NaLiBe2P2 (P-3m1)

The starting structure is a calculated one from the Alexandria database (agm004754361).

Method
Structure relaxed by PBEsol in the program Quantum ESPRESSO. Also run on that structure: the hybrid HSE06 (VASP).

Computing times, on virtual CPUs of a shared Intel Xeon server
Method | k-points | One run
PBEsol (Quantum ESPRESSO) | 8×8×3 | 86 s on 1 CPU
r2SCAN (GPAW) | 8×8×3 | not given
TASK (VASP) | 8×8×3 | not given
HSE06 (VASP) | 5×5×2 | not given
HSE12s (VASP) | 5×5×2 | not given
One run is the wall time to compute the 6-atom cell from scratch, at fixed geometry with those k-points, plus any analysis of its bands, orbitals and charges, which differs between methods.

The formation energy's elemental references include orthorhombic P. A mobility here is the drift mobility that phonons alone allow, with no impurities, defects or alloy disorder; a Hall mobility can be 0.6 to 2 times that. It is from the Boltzmann equation at the PBEsol geometry, with bands fitted to a separate HSE06 run and spin–orbit coupling added. The phonons and couplings are PBEsol's, as the program for them takes no meta-GGA. The phonons are adjusted to match the speeds of sound and zone-centre vibrations of PBEsol (Quantum ESPRESSO), and PBEsol's permittivity is lowered by a rule tuned to measured ones. In tests with r2SCAN the mobility was 0.7 to 1.2 times the highest measured one for the purest crystals (Si, Ge, GaAs and InP). Across 33 crystals this ratio was typically 1.3, as it was with PBEsol, and between 0.8 and 5 in four cases out of five. A change of under about 10% can be numerical.

Structure
The crystal is trigonal (P-3m1). Its primitive cell in POSCAR format:
NaLiBe2P2
1.0
3.6423 0 0
-1.8212 3.1544 0
0 0 7.8984
Li Be Na P
1 2 1 2
Direct
0 0 0.5
0.3333 0.6667 0.2856
0.6667 0.3333 0.7144
0 0 0
0.3333 0.6667 0.7237
0.6667 0.3333 0.2763

Stability
At 0 K, PBEsol finds no imaginary vibration at the zone centre.

Properties
Method | Band gap (eV) | Formation energy (eV/atom) | Volume per atom (Å³) | Electron mobility at 300 K (mean over directions), in cm²/(V s)
PBEsol | 1.44 | −0.501 | 15.12 | 68.1
HSE06 | 2.25 | n/a | n/a | n/a

In PBEsol the gap is indirect; the valence edge is mainly P p and Be p; the conduction edge is mainly Be p.